Relaxed structures: CuSbZr2O6

In CuSbZr2O6, every Cu atom was replaced by Li, Ag or Au. Each began in the structure of CuSbZr2O6, and the atoms and the lattice relaxed within its symmetry.

AuSbZr2O6 (P4/mmm), unstable to distortion according to a learned potential, relaxed in PBE (Quantum ESPRESSO):
{"group": "P4/mmm", "cell": {"a": 4.071, "c": 8.399}, "sites": [["Au", "1a", 0, 0, 0], ["O", "1c", 0.5, 0.5, 0], ["O", "1d", 0.5, 0.5, 0.5], ["O", "4i", 0, 0.5, 0.294], ["Sb", "1b", 0, 0, 0.5], ["Zr", "2h", 0.5, 0.5, 0.2508]]}
